Relaxed structures: Pt2Ni2GeSi3

Biaxial strain was applied to Pt2Ni2GeSi3 in the (001) plane. Positive strain is tensile. The atoms and the rest of the lattice relaxed, so that the only stress is the imposed one.

Pt2Ni2GeSi3 (P4mm), -2% biaxial strain in the (001) plane, relaxed in PBE:
{"group": "P4mm", "cell": {"a": 3.291, "c": 9.992}, "sites": [["Ge", "1b", 0.5, 0.5, 0.9369], ["Ni", "1a", 0, 0, 0.3302], ["Ni", "1b", 0.5, 0.5, 0.1778], ["Pt", "1a", 0, 0, 0.8354], ["Pt", "1b", 0.5, 0.5, 0.6504], ["Si", "1a", 0, 0, 0.0979], ["Si", "1a", 0, 0, 0.5644], ["Si", "1b", 0.5, 0.5, 0.407]]}

Pt2Ni2GeSi3 (P4mm), -1% biaxial strain in the (001) plane, relaxed in PBE:
{"group": "P4mm", "cell": {"a": 3.325, "c": 9.899}, "sites": [["Ge", "1b", 0.5, 0.5, 0.9352], ["Ni", "1a", 0, 0, 0.3302], ["Ni", "1b", 0.5, 0.5, 0.1774], ["Pt", "1a", 0, 0, 0.8354], ["Pt", "1b", 0.5, 0.5, 0.6515], ["Si", "1a", 0, 0, 0.0969], ["Si", "1a", 0, 0, 0.5662], ["Si", "1b", 0.5, 0.5, 0.4073]]}

Pt2Ni2GeSi3 (P4mm), +1% biaxial strain in the (001) plane, relaxed in PBE:
{"group": "P4mm", "cell": {"a": 3.392, "c": 9.753}, "sites": [["Ge", "1b", 0.5, 0.5, 0.9325], ["Ni", "1a", 0, 0, 0.33], ["Ni", "1b", 0.5, 0.5, 0.1768], ["Pt", "1a", 0, 0, 0.8353], ["Pt", "1b", 0.5, 0.5, 0.6534], ["Si", "1a", 0, 0, 0.0954], ["Si", "1a", 0, 0, 0.5688], ["Si", "1b", 0.5, 0.5, 0.4078]]}

Pt2Ni2GeSi3 (P4mm), +2% biaxial strain in the (001) plane, relaxed in PBE:
{"group": "P4mm", "cell": {"a": 3.425, "c": 9.689}, "sites": [["Ge", "1b", 0.5, 0.5, 0.9314], ["Ni", "1a", 0, 0, 0.33], ["Ni", "1b", 0.5, 0.5, 0.1765], ["Pt", "1a", 0, 0, 0.8351], ["Pt", "1b", 0.5, 0.5, 0.6543], ["Si", "1a", 0, 0, 0.0949], ["Si", "1a", 0, 0, 0.5698], ["Si", "1b", 0.5, 0.5, 0.408]]}

Pt2Ni2GeSi3 (P4mm), +2% biaxial strain in the (001) plane, other dimensions held, relaxed in PBE:
{"group": "P4mm", "cell": {"a": 3.425, "c": 9.821}, "sites": [["Ge", "1b", 0.5, 0.5, 0.9314], ["Ni", "1a", 0, 0, 0.3308], ["Ni", "1b", 0.5, 0.5, 0.1763], ["Pt", "1a", 0, 0, 0.8358], ["Pt", "1b", 0.5, 0.5, 0.6525], ["Si", "1a", 0, 0, 0.0959], ["Si", "1a", 0, 0, 0.57], ["Si", "1b", 0.5, 0.5, 0.4074]]}
